Relaxed structures: HfPdSi

One point defect at a time was put into HfPdSi: Si vacancy (next to 3 Hf and 6 Pd); Pd-on-Si antisite (next to 3 Hf and 6 Pd). The perfect cell has 27 atoms. Its lattice was held, and the atoms relaxed.

HfPdSi (P31m), relaxed in r2SCAN:
{"group": "P31m", "cell": {"a": 6.588, "c": 3.855}, "sites": [["Hf", "3c", 0, 0.415, 0.9999], ["Pd", "3c", 0, 0.7443, 0.5002], ["Si", "1a", 0, 0, 0.0002], ["Si", "2b", "1/3", "2/3", 0.4999]]}

HfPdSi (P31m), relaxed in PBEsol:
{"group": "P31m", "cell": {"a": 6.55, "c": 3.833}, "sites": [["Hf", "3c", 0, 0.4153, 0.9999], ["Pd", "3c", 0, 0.7457, 0.5001], ["Si", "1a", 0, 0, 0.0001], ["Si", "2b", "1/3", "2/3", 0.4999]]}

HfPdSi (P31m), relaxed in r2SCAN+rVV10+SOC:
{"group": "P31m", "cell": {"a": 6.564, "c": 3.845}, "sites": [["Hf", "3c", 0, 0.4153, 0.9999], ["Pd", "3c", 0, 0.7448, 0.5001], ["Si", "1a", 0, 0, 0.0001], ["Si", "2b", "1/3", "2/3", 0.4999]]}

A neutral Si vacancy (next to 3 Hf and 6 Pd) in HfPdSi (P31m), 27-atom cell, relaxed in r2SCAN:
{"group": "R3m", "cell": {"a": 11.411, "c": 11.565}, "sites": [["Hf", "9b", 0.1941, 0.3882, 0.3328], ["Hf", "9b", 0.1942, 0.3884, 0.0019], ["Hf", "9b", 0.2078, 0.4157, 0.6653], ["Pd", "9b", 0.0837, 0.1673, 0.1691], ["Pd", "9b", 0.0854, 0.1708, 0.8257], ["Pd", "9b", 0.0867, 0.1733, 0.5046], ["Si", "3a", 0, 0, 0.3341], ["Si", "3a", 0, 0, 0.6679], ["Si", "18c", 0.0002, 0.3348, 0.5]]}

A neutral Si vacancy (next to 3 Hf and 6 Pd) in HfPdSi (P31m), 27-atom cell, relaxed in PBEsol:
{"group": "R3m", "cell": {"a": 11.345, "c": 11.499}, "sites": [["Hf", "9b", 0.194, 0.388, 0.3325], ["Hf", "9b", 0.1942, 0.3884, 0.002], ["Hf", "9b", 0.2086, 0.4173, 0.6652], ["Pd", "9b", 0.0833, 0.1666, 0.1695], ["Pd", "9b", 0.0851, 0.1701, 0.8254], ["Pd", "9b", 0.0865, 0.173, 0.5048], ["Si", "3a", 0, 0, 0.3353], ["Si", "3a", 0, 0, 0.6672], ["Si", "18c", 0.0002, 0.3351, 0.4999]]}

A neutral Si vacancy (next to 3 Hf and 6 Pd) in HfPdSi (P31m), 27-atom cell, relaxed in r2SCAN+rVV10+SOC:
{"group": "R3m", "cell": {"a": 11.369, "c": 11.534}, "sites": [["Hf", "9b", 0.194, 0.388, 0.3327], ["Hf", "9b", 0.1942, 0.3883, 0.0019], ["Hf", "9b", 0.2082, 0.4164, 0.6652], ["Pd", "9b", 0.0835, 0.167, 0.1691], ["Pd", "9b", 0.0852, 0.1704, 0.8257], ["Pd", "9b", 0.0866, 0.1731, 0.5047], ["Si", "3a", 0, 0, 0.3345], ["Si", "3a", 0, 0, 0.6677], ["Si", "18c", 0.0002, 0.3349, 0.4999]]}

A neutral Pd-on-Si antisite (next to 3 Hf and 6 Pd) in HfPdSi (P31m), 27-atom cell, relaxed in r2SCAN:
{"group": "R3m", "cell": {"a": 11.411, "c": 11.565}, "sites": [["Hf", "9b", 0.1934, 0.3867, 0.0001], ["Hf", "9b", 0.1949, 0.3898, 0.335], ["Hf", "9b", 0.2, 0.4, 0.6651], ["Pd", "3a", 0, 0, 0.9979], ["Pd", "9b", 0.0853, 0.1705, 0.5013], ["Pd", "9b", 0.0864, 0.1727, 0.1776], ["Pd", "9b", 0.0882, 0.1765, 0.821], ["Si", "3a", 0, 0, 0.3355], ["Si", "3a", 0, 0, 0.666], ["Si", "18c", 0.0012, 0.3338, 0.1667]]}

A neutral Pd-on-Si antisite (next to 3 Hf and 6 Pd) in HfPdSi (P31m), 27-atom cell, relaxed in PBEsol:
{"group": "R3m", "cell": {"a": 11.345, "c": 11.499}, "sites": [["Hf", "9b", 0.1934, 0.3867, 0.0001], ["Hf", "9b", 0.195, 0.39, 0.3348], ["Hf", "9b", 0.2002, 0.4005, 0.6652], ["Pd", "3a", 0, 0, 0.9981], ["Pd", "9b", 0.085, 0.17, 0.5013], ["Pd", "9b", 0.0859, 0.1719, 0.1773], ["Pd", "9b", 0.0877, 0.1754, 0.8214], ["Si", "3a", 0, 0, 0.336], ["Si", "3a", 0, 0, 0.6656], ["Si", "18c", 0.0011, 0.3338, 0.1667]]}

A neutral Pd-on-Si antisite (next to 3 Hf and 6 Pd) in HfPdSi (P31m), 27-atom cell, relaxed in r2SCAN+rVV10+SOC:
{"group": "R3m", "cell": {"a": 11.369, "c": 11.534}, "sites": [["Hf", "9b", 0.1932, 0.3864, 0.0001], ["Hf", "9b", 0.1948, 0.3896, 0.3349], ["Hf", "9b", 0.2, 0.4001, 0.6652], ["Pd", "3a", 0, 0, 0.998], ["Pd", "9b", 0.0852, 0.1703, 0.5013], ["Pd", "9b", 0.0862, 0.1725, 0.1775], ["Pd", "9b", 0.088, 0.176, 0.8211], ["Si", "3a", 0, 0, 0.3357], ["Si", "3a", 0, 0, 0.6658], ["Si", "18c", 0.0011, 0.3338, 0.1667]]}
